Relaxed structures: MgZn2S3

Shear strain was applied to MgZn2S3 between [001] and [110]. The strain is the decrease of the right angle between them, in hundredths of a radian. Indices refer to the conventional cell of the ordered crystal (I-4m2). On the cubic axes of the simpler crystal in which Mg and Zn aren't told apart, [001] is of the type <100> and [110] is of the type <100>. Only the atoms relaxed in the strained cells.

MgZn2S3 (I-4m2), relaxed in MS0 (VASP):
{"group": "I-4m2", "cell": {"a": 3.871, "c": 16.527}, "sites": [["Mg", "2a", 0, 0, 0], ["S", "2c", 0, 0.5, 0.25], ["S", "4f", 0, 0.5, 0.5889], ["Zn", "4e", 0, 0, 0.3295]]}

MgZn2S3 (I-4m2), relaxed in vdW-DF-cx (SIESTA):
{"group": "I-4m2", "cell": {"a": 3.9, "c": 16.616}, "sites": [["Mg", "2a", 0, 0, 0], ["S", "2c", 0, 0.5, 0.25], ["S", "4f", 0, 0.5, 0.5893], ["Zn", "4e", 0, 0, 0.3301]]}

MgZn2S3 (I-4m2), +0.75% shear strain between [001] and [110], relaxed in r2SCAN (VASP):
{"group": "C2", "cell": {"a": 5.471, "b": 5.471, "c": 8.652, "beta": 108.0}, "sites": [["Mg", "2a", 0, 0.9982, 0], ["S", "2b", 0, 0.7505, 0.5], ["S", "4c", 0.16, 0.2508, 0.822], ["Zn", "4c", 0.1705, 0.4999, 0.3394]]}

MgZn2S3 (I-4m2), +0.75% shear strain between [001] and [110], relaxed in PBEsol (Quantum ESPRESSO):
{"group": "C2", "cell": {"a": 5.438, "b": 5.438, "c": 8.628, "beta": 107.94}, "sites": [["Mg", "2a", 0, 0.9984, 0], ["S", "2b", 0, 0.7505, 0.5], ["S", "4c", 0.1592, 0.2509, 0.8202], ["Zn", "4c", 0.1707, 0.4997, 0.34]]}

MgZn2S3 (I-4m2), +0.75% shear strain between [001] and [110], relaxed in vdW-DF-cx (SIESTA):
{"group": "C2", "cell": {"a": 5.516, "b": 5.515, "c": 8.735, "beta": 107.97}, "sites": [["Mg", "2a", 0, 0.9986, 0], ["S", "2b", 0, 0.7501, 0.5], ["S", "4c", 0.1597, 0.251, 0.8213], ["Zn", "4c", 0.171, 0.4996, 0.3397]]}

MgZn2S3 (I-4m2), +1.5% shear strain between [001] and [110], relaxed in r2SCAN (VASP):
{"group": "C2", "cell": {"a": 5.472, "b": 5.471, "c": 8.632, "beta": 107.62}, "sites": [["Mg", "2a", 0, 0.997, 0], ["S", "2b", 0, 0.7511, 0.5], ["S", "4c", 0.1595, 0.2515, 0.822], ["Zn", "4c", 0.1706, 0.4994, 0.3394]]}

MgZn2S3 (I-4m2), +1.5% shear strain between [001] and [110], relaxed in PBEsol (Quantum ESPRESSO):
{"group": "C2", "cell": {"a": 5.438, "b": 5.438, "c": 8.609, "beta": 107.55}, "sites": [["Mg", "2a", 0, 0.9968, 0], ["S", "2b", 0, 0.751, 0.5], ["S", "4c", 0.1583, 0.2517, 0.8202], ["Zn", "4c", 0.1714, 0.4994, 0.34]]}

MgZn2S3 (I-4m2), +1.5% shear strain between [001] and [110], relaxed in MS0 (VASP):
{"group": "C2", "cell": {"a": 5.475, "b": 5.475, "c": 8.667, "beta": 107.55}, "sites": [["Mg", "2a", 0, 0.9959, 0], ["S", "2b", 0, 0.7504, 0.5], ["S", "4c", 0.1589, 0.2517, 0.8234], ["Zn", "4c", 0.1719, 0.5002, 0.3381]]}

MgZn2S3 (I-4m2), +1.5% shear strain between [001] and [110], relaxed in vdW-DF-cx (SIESTA):
{"group": "C2", "cell": {"a": 5.516, "b": 5.515, "c": 8.715, "beta": 107.59}, "sites": [["Mg", "2a", 0, 0.9972, 0], ["S", "2b", 0, 0.7506, 0.5], ["S", "4c", 0.159, 0.2519, 0.8214], ["Zn", "4c", 0.1717, 0.4992, 0.3397]]}

MgZn2S3 (I-4m2), +2.25% shear strain between [001] and [110], relaxed in r2SCAN (VASP):
{"group": "C2", "cell": {"a": 5.472, "b": 5.471, "c": 8.613, "beta": 107.23}, "sites": [["Mg", "2a", 0, 0.9957, 0], ["S", "2b", 0, 0.7519, 0.5], ["S", "4c", 0.159, 0.2522, 0.822], ["Zn", "4c", 0.1707, 0.499, 0.3393]]}

MgZn2S3 (I-4m2), +2.25% shear strain between [001] and [110], relaxed in PBEsol (Quantum ESPRESSO):
{"group": "C2", "cell": {"a": 5.439, "b": 5.438, "c": 8.59, "beta": 107.16}, "sites": [["Mg", "2a", 0, 0.9952, 0], ["S", "2b", 0, 0.7515, 0.5], ["S", "4c", 0.1574, 0.2526, 0.8203], ["Zn", "4c", 0.172, 0.4991, 0.34]]}

MgZn2S3 (I-4m2), +2.25% shear strain between [001] and [110], relaxed in MS0 (VASP):
{"group": "C2", "cell": {"a": 5.475, "b": 5.475, "c": 8.648, "beta": 107.16}, "sites": [["Mg", "2a", 0, 0.9936, 0], ["S", "2b", 0, 0.7524, 0.5], ["S", "4c", 0.1583, 0.2514, 0.823], ["Zn", "4c", 0.1708, 0.5006, 0.3393]]}

MgZn2S3 (I-4m2), +2.25% shear strain between [001] and [110], relaxed in vdW-DF-cx (SIESTA):
{"group": "C2", "cell": {"a": 5.516, "b": 5.515, "c": 8.696, "beta": 107.2}, "sites": [["Mg", "2a", 0, 0.9955, 0], ["S", "2b", 0, 0.7514, 0.5], ["S", "4c", 0.1582, 0.2526, 0.8214], ["Zn", "4c", 0.172, 0.4989, 0.3398]]}
